Relaxed structures: WP2

Shear strain was applied to WP2 between [010] and [001]. The strain is the decrease of the right angle between them, in hundredths of a radian. Only the atoms relaxed in the strained cells.

WP2 (Cmc21), +1.2% shear strain between [010] and [001], relaxed in PBEsol (GPAW):
{"group": "Cm", "cell": {"a": 11.144, "b": 3.152, "c": 4.96, "beta": 90.69}, "sites": [["P", "2a", 0.0698, 0, 0.3824], ["P", "2a", 0.2033, 0, 0.7017], ["P", "2a", 0.2972, 0.5, 0.1997], ["P", "2a", 0.4297, 0.5, 0.8831], ["W", "2a", 0.0932, 0.5, 0.9996], ["W", "2a", 0.4069, 0, 0.4996]]}

WP2 (Cmc21), +2.4% shear strain between [010] and [001], relaxed in PBEsol (GPAW):
{"group": "Cm", "cell": {"a": 11.145, "b": 3.152, "c": 4.96, "beta": 91.38}, "sites": [["P", "2a", 0.0696, 0, 0.382], ["P", "2a", 0.2035, 0, 0.7026], ["P", "2a", 0.2974, 0.5, 0.1988], ["P", "2a", 0.4294, 0.5, 0.8834], ["W", "2a", 0.0931, 0.5, 0.9996], ["W", "2a", 0.4069, 0, 0.4996]]}

WP2 (Cmc21), +3.6% shear strain between [010] and [001], relaxed in PBEsol (GPAW):
{"group": "Cm", "cell": {"a": 11.146, "b": 3.152, "c": 4.961, "beta": 92.06}, "sites": [["P", "2a", 0.0693, 0, 0.3816], ["P", "2a", 0.2037, 0, 0.7037], ["P", "2a", 0.2977, 0.5, 0.1979], ["P", "2a", 0.4291, 0.5, 0.8836], ["W", "2a", 0.0931, 0.5, 0.9997], ["W", "2a", 0.407, 0, 0.4996]]}
